Relaxed structures: Si7C

Biaxial strain was applied to Si7C in the (100) plane. Positive strain is tensile. The atoms and the rest of the lattice relaxed, so that the only stress is the imposed one.

Si7C (Pm), +1% biaxial strain in the (100) plane, relaxed in r2SCAN (VASP):
{"group": "Pm", "cell": {"a": 6.019, "b": 3.658, "c": 6.396, "beta": 90.38}, "sites": [["C", "1b", 0.4392, 0.5, 0.6654], ["Si", "1a", 0.0464, 0, 0.1623], ["Si", "1a", 0.4336, 0, 0.1685], ["Si", "1a", 0.5454, 0, 0.7996], ["Si", "1a", 0.9429, 0, 0.8163], ["Si", "1b", 0.1158, 0.5, 0.6652], ["Si", "1b", 0.5448, 0.5, 0.376], ["Si", "1b", 0.9319, 0.5, 0.3467]]}

Si7C (Pm), +1% biaxial strain in the (100) plane, relaxed in PBEsol (VASP):
{"group": "Pm", "cell": {"a": 6.003, "b": 3.647, "c": 6.382, "beta": 90.5}, "sites": [["C", "1b", 0.4409, 0.5, 0.6674], ["Si", "1a", 0.0456, 0, 0.1612], ["Si", "1a", 0.4345, 0, 0.1674], ["Si", "1a", 0.5435, 0, 0.7973], ["Si", "1a", 0.9414, 0, 0.8142], ["Si", "1b", 0.1185, 0.5, 0.666], ["Si", "1b", 0.544, 0.5, 0.3782], ["Si", "1b", 0.9316, 0.5, 0.3483]]}

Si7C (Pm), +2% biaxial strain in the (100) plane, relaxed in r2SCAN (VASP):
{"group": "Pm", "cell": {"a": 6.004, "b": 3.694, "c": 6.459, "beta": 90.37}, "sites": [["C", "1b", 0.4391, 0.5, 0.6645], ["Si", "1a", 0.0454, 0, 0.1625], ["Si", "1a", 0.434, 0, 0.1693], ["Si", "1a", 0.5457, 0, 0.7997], ["Si", "1a", 0.9443, 0, 0.8169], ["Si", "1b", 0.1146, 0.5, 0.6648], ["Si", "1b", 0.5442, 0.5, 0.3762], ["Si", "1b", 0.9327, 0.5, 0.3461]]}

Si7C (Pm), +2% biaxial strain in the (100) plane, relaxed in PBEsol (VASP):
{"group": "Pm", "cell": {"a": 5.984, "b": 3.684, "c": 6.445, "beta": 90.5}, "sites": [["C", "1b", 0.4409, 0.5, 0.6666], ["Si", "1a", 0.0445, 0, 0.1613], ["Si", "1a", 0.4352, 0, 0.1683], ["Si", "1a", 0.5436, 0, 0.7975], ["Si", "1a", 0.9429, 0, 0.8149], ["Si", "1b", 0.1171, 0.5, 0.6655], ["Si", "1b", 0.5433, 0.5, 0.3786], ["Si", "1b", 0.9325, 0.5, 0.3473]]}

Si7C (Pm), +3% biaxial strain in the (100) plane, relaxed in r2SCAN (VASP):
{"group": "Pm", "cell": {"a": 5.99, "b": 3.731, "c": 6.522, "beta": 90.36}, "sites": [["C", "1b", 0.439, 0.5, 0.6635], ["Si", "1a", 0.0445, 0, 0.1627], ["Si", "1a", 0.4344, 0, 0.1703], ["Si", "1a", 0.546, 0, 0.7999], ["Si", "1a", 0.9457, 0, 0.8174], ["Si", "1b", 0.1135, 0.5, 0.6644], ["Si", "1b", 0.5436, 0.5, 0.3764], ["Si", "1b", 0.9334, 0.5, 0.3454]]}

Si7C (Pm), +3% biaxial strain in the (100) plane, relaxed in PBEsol (VASP):
{"group": "Pm", "cell": {"a": 5.967, "b": 3.72, "c": 6.508, "beta": 90.49}, "sites": [["C", "1b", 0.4408, 0.5, 0.6657], ["Si", "1a", 0.0434, 0, 0.1615], ["Si", "1a", 0.4357, 0, 0.1693], ["Si", "1a", 0.5438, 0, 0.7976], ["Si", "1a", 0.9445, 0, 0.8155], ["Si", "1b", 0.1158, 0.5, 0.665], ["Si", "1b", 0.5426, 0.5, 0.3789], ["Si", "1b", 0.9333, 0.5, 0.3466]]}

Si7C (Pm), +3% biaxial strain in the (100) plane, other dimensions held, relaxed in r2SCAN (VASP):
{"group": "Pm", "cell": {"a": 6.035, "b": 3.731, "c": 6.522, "beta": 90.41}, "sites": [["C", "1b", 0.4385, 0.5, 0.663], ["Si", "1a", 0.0451, 0, 0.1631], ["Si", "1a", 0.4336, 0, 0.1703], ["Si", "1a", 0.5462, 0, 0.7999], ["Si", "1a", 0.9457, 0, 0.8175], ["Si", "1b", 0.1139, 0.5, 0.6644], ["Si", "1b", 0.544, 0.5, 0.3761], ["Si", "1b", 0.9329, 0.5, 0.3457]]}

Si7C (Pm), +3% biaxial strain in the (100) plane, other dimensions held, relaxed in PBEsol (VASP):
{"group": "Pm", "cell": {"a": 6.023, "b": 3.72, "c": 6.508, "beta": 90.52}, "sites": [["C", "1b", 0.4401, 0.5, 0.665], ["Si", "1a", 0.0442, 0, 0.1621], ["Si", "1a", 0.4346, 0, 0.1693], ["Si", "1a", 0.5443, 0, 0.7976], ["Si", "1a", 0.9445, 0, 0.8157], ["Si", "1b", 0.1164, 0.5, 0.6651], ["Si", "1b", 0.5432, 0.5, 0.3783], ["Si", "1b", 0.9327, 0.5, 0.347]]}
